Crystal record: MgNbZnNi (F-43m)

MgNbZnNi was derived from MgNbIrNi (F-43m) by replacing Ir by Zn.

How was it computed?
Structure relaxed by r2SCAN in our DFT code. Relaxed separately: PBEsol (our DFT code).

Computing times, on virtual CPUs of a shared AMD EPYC server
Method | k-points | One run
r2SCAN (our DFT code) | 10×10×10 | 24 s on 1 CPU
PBEsol (our DFT code) | 10×10×10 | 16 s on 1 CPU
rMS-RPBEl (VASP) | 10×10×10 | not given
LAK (VASP) | 10×10×10 | not given
HSE06 (our DFT code) | 8×8×8 | 60 s on 2 CPUs
HSEsol (our DFT code) | 8×8×8 | 61 s on 2 CPUs
One run is the wall time to compute the 4-atom cell from scratch, at fixed geometry with those k-points, plus any analysis of its bands, orbitals and charges, which differs between methods.

The properties listed below are for a state with no moment on Ni. The plasma energy is the unscreened one, from the bands' slopes on the Fermi surface, which was sampled on a fine grid of its own, and not on the k-mesh. It is not the plasmon's energy, which is shifted by transitions between bands. Among metals that have been measured, Drude fits to optical data mostly come within 10% of such values for simple and noble metals. They are up to about 40% lower for transition metals and their compounds, and lower still for strongly correlated ones. The resistivity is only the part that phonons cause in a perfect, ordered crystal, by the Boltzmann equation with harmonic phonons and no thermal expansion. In tests, half of 74 compounds measured 1.1 to 2 times r2SCAN's value, or 1.2 to 2.1 times PBEsol's, in part from their defects. A quarter measured more, carbides often several times as much, and a few about a third less than was computed. With a mean free path under about 3 nm a real metal's resistivity begins to saturate. That is left out, and may be why PBEsol puts titanium's and vanadium's about 25% high. Vanadium's is 60% high in r2SCAN, which makes its coupling too strong.

Where are the atoms?
Cubic, F-43m (No. 216), with a = 6.196 Å
Mg 4a (0, 0, 0)
Ni 4c (1/4, 1/4, 1/4)
Nb 4b (0, 0, 1/2)
Zn 4d (1/4, 1/4, 3/4)

What does the calculation predict?
Formation energy (eV/atom): r2SCAN gives −0.052, PBEsol gives −0.050
Volume per atom (Å³): r2SCAN gives 14.87, PBEsol gives 14.65
Resistivity from phonons at 300 K (mean over directions), in μΩ cm: r2SCAN gives 55.5, PBEsol gives 50.8
Drude plasma energy (mean over directions), in eV: r2SCAN gives 3.97, PBEsol gives 3.91

It has no band gap in r2SCAN, and the states at the Fermi level are mainly Nb d and Ni d. It has none in HSE06 or HSEsol either.

What is known of its stability?
At 0 K, r2SCAN finds no imaginary vibration in a supercell of 256 atoms, though the machine-learned potential SevenNet-l3i5 finds it unstable, with imaginary vibration at the zone centre (down to 33i cm⁻¹).